Relaxed structures: Sn4S5Se3

One point defect at a time was put into Sn4S5Se3: S vacancy (site 2 of 3); Se vacancy (site 2 of 3). The perfect cell has 24 atoms. Its lattice was held, and the atoms relaxed.

A neutral S vacancy (site 2 of 3) in Sn4S5Se3 (Cm), 24-atom cell, relaxed in PBEsol (GPAW):
23
Lattice="3.7432 -3.77 5.2443 3.7432 3.77 5.2443 -10.9901 -3.77 5.2449" pbc="T T T"
Sn 1.751 0.02 3.564
S -0.005 -1.724 3.98
Sn -1.809 0.209 4.079
S -3.526 -1.704 4.199
Se -9.263 -3.795 6.234
Se -5.412 -3.773 6.442
Se -1.639 -4.176 6.541
Sn -7.325 -1.859 6.516
Se 2.124 -3.266 6.607
Sn -0.151 -2.077 6.572
Se -1.671 0 6.77
Sn 0.636 1.718 6.764
S -7.413 -5.531 9.059
Sn -5.461 -3.808 9.13
S -3.564 -2.058 9.135
S -7.362 -2.021 9.107
S -3.594 -5.622 9.212
Sn -1.696 -3.872 9.235
S -0.025 -1.919 9.215
S 3.906 -1.905 9.269
Sn -3.583 -1.922 11.695
Se -5.553 -3.784 11.818
S -1.829 -3.766 11.833

A neutral Se vacancy (site 2 of 3) in Sn4S5Se3 (Cm), 24-atom cell, relaxed in PBEsol (GPAW):
23
Lattice="3.7432 -3.77 5.2443 3.7432 3.77 5.2443 -10.9901 -3.77 5.2449" pbc="T T T"
S 0.002 -1.686 3.801
S -3.654 -1.859 3.95
Sn 1.792 0.163 3.878
Sn -1.846 -0.128 4.318
Se -9.248 -3.699 6.441
S 1.988 0.427 6.446
Se -1.713 -3.856 6.526
Se -5.396 -3.77 6.478
Sn 0.583 -2.059 6.518
Sn -7.315 -1.842 6.501
Sn -0.112 1.658 6.65
Se -1.665 -0.415 6.9
S -7.369 -5.48 9.149
S -7.297 -1.87 9.057
S -3.6 -5.526 9.188
Sn -5.476 -3.72 9.169
Sn -1.756 -3.729 9.203
S -3.611 -1.933 9.226
S 0.192 -2.098 9.325
S 3.59 -1.957 9.261
S -1.815 -3.742 11.772
Sn -3.614 -1.862 11.808
Se -5.537 -3.74 11.858
